Relaxed structures: LaZnPS

One point defect at a time was put into LaZnPS: P vacancy; Zn vacancy; Zn-on-La antisite. The perfect cell has 32 atoms. Its lattice was held, and the atoms relaxed.

LaZnPS (R-3m), relaxed in r2SCAN:
{"group": "R-3m", "cell": {"a": 4.348, "c": 34.23}, "sites": [["La", "6c", 0, 0, 0.1039], ["P", "6c", 0, 0, 0.3783], ["S", "6c", 0, 0, 0.1981], ["Zn", "6c", 0, 0, 0.3069]]}

LaZnPS (R-3m), relaxed in r2SCAN+D3(BJ):
{"group": "R-3m", "cell": {"a": 4.325, "c": 33.928}, "sites": [["La", "6c", 0, 0, 0.104], ["P", "6c", 0, 0, 0.3785], ["S", "6c", 0, 0, 0.1977], ["Zn", "6c", 0, 0, 0.3066]]}

A neutral P vacancy in LaZnPS (R-3m), 32-atom cell, relaxed in r2SCAN:
{"group": "R3m", "cell": {"a": 8.695, "c": 34.23}, "sites": [["La", "3a", 0, 0, 0.3945], ["La", "3a", 0, 0, 0.6044], ["La", "9b", 0.0069, 0.5035, 0.3994], ["La", "9b", 0.1675, 0.3351, 0.9355], ["P", "3a", 0, 0, 0.8791], ["P", "9b", 0.0022, 0.5011, 0.1225], ["P", "9b", 0.1686, 0.3373, 0.2117], ["S", "3a", 0, 0, 0.3038], ["S", "3a", 0, 0, 0.6992], ["S", "9b", 0.0107, 0.5054, 0.7017], ["S", "9b", 0.168, 0.3361, 0.635], ["Zn", "3a", 0, 0, 0.1568], ["Zn", "3a", 0, 0, 0.8098], ["Zn", "9b", 0.0114, 0.5057, 0.1955], ["Zn", "9b", 0.1819, 0.3638, 0.1425]]}

A neutral P vacancy in LaZnPS (R-3m), 32-atom cell, relaxed in PBEsol:
{"group": "R3m", "cell": {"a": 8.635, "c": 33.151}, "sites": [["La", "3a", 0, 0, 0.3947], ["La", "3a", 0, 0, 0.6042], ["La", "9b", 0.0058, 0.5029, 0.3974], ["La", "9b", 0.1672, 0.3343, 0.9375], ["P", "3a", 0, 0, 0.8802], ["P", "9b", 0.0003, 0.5002, 0.8794], ["P", "9b", 0.0012, 0.5006, 0.1211], ["S", "3a", 0, 0, 0.3047], ["S", "3a", 0, 0, 0.6978], ["S", "9b", 0.0005, 0.5003, 0.3036], ["S", "9b", 0.0076, 0.5038, 0.6991], ["Zn", "3a", 0, 0, 0.1644], ["Zn", "3a", 0, 0, 0.808], ["Zn", "9b", 0.0075, 0.5037, 0.196], ["Zn", "9b", 0.1792, 0.3584, 0.141]]}

A neutral P vacancy in LaZnPS (R-3m), 32-atom cell, relaxed in r2SCAN+D3(BJ):
{"group": "R3m", "cell": {"a": 8.65, "c": 33.928}, "sites": [["La", "3a", 0, 0, 0.1054], ["La", "3a", 0, 0, 0.8959], ["La", "9b", 0.0017, 0.5009, 0.8974], ["La", "9b", 0.1698, 0.3396, 0.4341], ["P", "3a", 0, 0, 0.6208], ["P", "9b", 0.0013, 0.5007, 0.6216], ["P", "9b", 0.1676, 0.3353, 0.7111], ["S", "3a", 0, 0, 0.1957], ["S", "3a", 0, 0, 0.801], ["S", "9b", 0.0014, 0.5007, 0.1978], ["S", "9b", 0.1718, 0.3436, 0.1325], ["Zn", "3a", 0, 0, 0.3396], ["Zn", "3a", 0, 0, 0.6908], ["Zn", "9b", 0.0273, 0.5137, 0.6914], ["Zn", "9b", 0.1713, 0.3426, 0.6379]]}

A neutral Zn vacancy in LaZnPS (R-3m), 32-atom cell, spin-polarized, relaxed in r2SCAN:
{"group": "R3m", "cell": {"a": 8.695, "c": 34.23}, "sites": [["La", "3a", 0, 0, 0.1078], ["La", "3a", 0, 0, 0.9072], ["La", "9b", 0.001, 0.5005, 0.1004], ["La", "9b", 0.1688, 0.3376, 0.2266], ["P", "3a", 0, 0, 0.3773], ["P", "3a", 0, 0, 0.6186], ["P", "9b", 0.1718, 0.3436, 0.9556], ["P", "9b", 0.1782, 0.3563, 0.7123], ["S", "3a", 0, 0, 0.1968], ["S", "3a", 0, 0, 0.7948], ["S", "9b", 0.1721, 0.3442, 0.1356], ["S", "9b", 0.1772, 0.3543, 0.5322], ["Zn", "3a", 0, 0, 0.3053], ["Zn", "9b", 0.0149, 0.5074, 0.6925], ["Zn", "9b", 0.0312, 0.5156, 0.3108]]}

A neutral Zn vacancy in LaZnPS (R-3m), 32-atom cell, spin-polarized, relaxed in PBEsol (doubtful):
{"group": "R3m", "cell": {"a": 8.635, "c": 33.151}, "sites": [["La", "3a", 0, 0, 0.106], ["La", "3a", 0, 0, 0.8987], ["La", "9b", 0.1676, 0.3353, 0.4356], ["La", "9b", 0.1679, 0.3358, 0.2278], ["P", "3a", 0, 0, 0.3781], ["P", "3a", 0, 0, 0.6182], ["P", "9b", 0.1683, 0.3366, 0.9544], ["P", "9b", 0.1746, 0.3492, 0.7133], ["S", "3a", 0, 0, 0.1968], ["S", "3a", 0, 0, 0.8015], ["S", "9b", 0.1698, 0.3396, 0.1362], ["S", "9b", 0.17, 0.3401, 0.53], ["Zn", "3a", 0, 0, 0.3051], ["Zn", "9b", 0.0177, 0.5088, 0.6945], ["Zn", "9b", 0.0205, 0.5103, 0.3087]]}

A neutral Zn vacancy in LaZnPS (R-3m), 32-atom cell, spin-polarized, relaxed in r2SCAN+D3(BJ):
{"group": "R3m", "cell": {"a": 8.65, "c": 33.928}, "sites": [["La", "3a", 0, 0, 0.0936], ["La", "3a", 0, 0, 0.8924], ["La", "9b", 0.0044, 0.5022, 0.1065], ["La", "9b", 0.1668, 0.3335, 0.2328], ["P", "3a", 0, 0, 0.3813], ["P", "3a", 0, 0, 0.6227], ["P", "9b", 0.0092, 0.5046, 0.3779], ["P", "9b", 0.0213, 0.5106, 0.6209], ["S", "3a", 0, 0, 0.204], ["S", "3a", 0, 0, 0.8032], ["S", "9b", 0.0105, 0.5053, 0.1974], ["S", "9b", 0.0201, 0.51, 0.8018], ["Zn", "3a", 0, 0, 0.695], ["Zn", "9b", 0.1737, 0.3474, 0.6404], ["Zn", "9b", 0.1811, 0.3622, 0.023]]}

A neutral Zn-on-La antisite in LaZnPS (R-3m), 32-atom cell, relaxed in r2SCAN:
{"group": "R3m", "cell": {"a": 8.695, "c": 34.23}, "sites": [["La", "3a", 0, 0, 0.1086], ["La", "9b", 0.005, 0.5025, 0.1024], ["La", "9b", 0.1671, 0.3341, 0.2296], ["P", "3a", 0, 0, 0.3811], ["P", "3a", 0, 0, 0.6216], ["P", "9b", 0.1678, 0.3357, 0.7119], ["P", "9b", 0.1712, 0.3424, 0.9576], ["S", "3a", 0, 0, 0.1983], ["S", "3a", 0, 0, 0.7965], ["S", "9b", 0.1711, 0.3421, 0.1381], ["S", "9b", 0.1833, 0.3665, 0.539], ["Zn", "3a", 0, 0, 0.3083], ["Zn", "3a", 0, 0, 0.6921], ["Zn", "3a", 0, 0, 0.8671], ["Zn", "9b", 0.0047, 0.5024, 0.6939], ["Zn", "9b", 0.174, 0.3479, 0.6364]]}

A neutral Zn-on-La antisite in LaZnPS (R-3m), 32-atom cell, relaxed in PBEsol:
{"group": "R3m", "cell": {"a": 8.635, "c": 33.151}, "sites": [["La", "3a", 0, 0, 0.1076], ["La", "9b", 0.006, 0.503, 0.1044], ["La", "9b", 0.1671, 0.3342, 0.2292], ["P", "3a", 0, 0, 0.3819], ["P", "3a", 0, 0, 0.6209], ["P", "9b", 0.1677, 0.3355, 0.7126], ["P", "9b", 0.1707, 0.3413, 0.9562], ["S", "3a", 0, 0, 0.1978], ["S", "3a", 0, 0, 0.7956], ["S", "9b", 0.1692, 0.3384, 0.1391], ["S", "9b", 0.1827, 0.3655, 0.5364], ["Zn", "3a", 0, 0, 0.3068], ["Zn", "3a", 0, 0, 0.6942], ["Zn", "3a", 0, 0, 0.8685], ["Zn", "9b", 0.0023, 0.5011, 0.695], ["Zn", "9b", 0.1728, 0.3455, 0.636]]}

A neutral Zn-on-La antisite in LaZnPS (R-3m), 32-atom cell, relaxed in r2SCAN+D3(BJ):
{"group": "R3m", "cell": {"a": 8.65, "c": 33.928}, "sites": [["La", "3a", 0, 0, 0.8917], ["La", "9b", 0.0008, 0.5004, 0.1037], ["La", "9b", 0.1692, 0.3383, 0.2306], ["P", "3a", 0, 0, 0.3785], ["P", "3a", 0, 0, 0.619], ["P", "9b", 0.0024, 0.5012, 0.6213], ["P", "9b", 0.0084, 0.5042, 0.3762], ["S", "3a", 0, 0, 0.2034], ["S", "3a", 0, 0, 0.802], ["S", "9b", 0.0084, 0.5042, 0.1949], ["S", "9b", 0.033, 0.5165, 0.7949], ["Zn", "3a", 0, 0, 0.1321], ["Zn", "3a", 0, 0, 0.3075], ["Zn", "3a", 0, 0, 0.6921], ["Zn", "9b", 0.0142, 0.5071, 0.6971], ["Zn", "9b", 0.1688, 0.3375, 0.6393]]}
